Relaxed structures: Al2NP

Films of Al2NP with (11-20) faces were cut to different thicknesses. Each has the bulk's composition, and bare surfaces. Indices refer to the conventional cell of the ordered crystal (R3m). The in-plane lattice was held at the bulk's, and all atoms relaxed.

Al2NP (R3m), relaxed in PBE (GPAW):
{"group": "R3m", "cell": {"a": 3.486, "c": 17.502}, "sites": [["Al", "3a", 0, 0, 0.5122], ["Al", "3a", 0, 0, 0.9849], ["N", "3a", 0, 0, 0.8754], ["P", "3a", 0, 0, 0.3775]]}

The (11-20) surface of Al2NP (R3m), 3.5 Å film, relaxed in PBE (GPAW):
8
Lattice="6.1713 -0.0002 0 -1.9693 5.7082 0 0 0 14.7405" pbc="T T F"
P -0.773 4.868 6.037
N 3.315 2.018 6.987
Al 2.976 0.233 7.124
Al 4.921 2.87 7.146
Al 5.906 0.016 7.594
Al 1.992 3.087 7.617
N 2.33 4.872 7.753
P 0.212 2.014 8.703

The (11-20) surface of Al2NP (R3m), 5.2 Å film, relaxed in PBE (GPAW):
12
Lattice="6.1713 -0.0002 0 -1.9693 5.7082 0 0 0 16.481" pbc="T T F"
P -1.005 5.079 6.068
Al 4.896 2.859 6.622
N 3.285 2.016 6.748
Al 3.062 0.191 6.868
P 0.204 2.089 8.241
Al 2.406 2.868 8.241
N 2.184 4.933 8.241
Al 4.08 5.493 8.241
Al 3.062 0.191 9.613
N 3.285 2.016 9.733
Al 4.896 2.859 9.859
P -1.005 5.079 10.413

The (11-20) surface of Al2NP (R3m), 7.0 Å film, relaxed in PBE (GPAW):
16
Lattice="6.1713 -0.0002 0 -1.9693 5.7082 0 0 0 18.2215" pbc="T T F"
P -0.983 5.062 5.934
Al 4.875 2.903 6.71
N 3.295 2.004 6.939
Al 2.967 0.181 7.013
Al 4.03 5.551 7.976
N 2.198 4.95 8.194
P 0.147 2.115 8.317
Al 2.38 2.921 8.289
Al 3.365 0.066 9.932
P -0.837 4.969 9.905
N 3.183 2.096 10.027
Al 5.014 2.696 10.245
Al 1.982 3.035 11.209
N 2.31 4.858 11.282
Al 5.86 0.049 11.512
P 0.002 2.207 12.287

The (11-20) surface of Al2NP (R3m), 8.7 Å film, relaxed in PBE (GPAW):
20
Lattice="6.1713 -0.0002 0 -1.9693 5.7082 0 0 0 19.962" pbc="T T F"
P -1.021 5.086 5.962
Al 4.822 2.902 6.625
N 3.268 2 6.944
Al 2.934 0.185 7.075
Al 4.021 5.558 8.031
P 0.17 2.124 8.132
Al 2.378 2.898 8.347
N 2.182 4.957 8.318
Al 3.392 0.063 9.981
N 3.21 2.137 9.981
Al 5.044 2.718 9.981
P -0.897 5.023 9.981
Al 2.378 2.898 11.615
N 2.182 4.957 11.644
P 0.17 2.124 11.83
Al 4.021 5.558 11.931
Al 2.934 0.185 12.887
N 3.268 2 13.018
Al 4.822 2.902 13.337
P -1.021 5.086 14
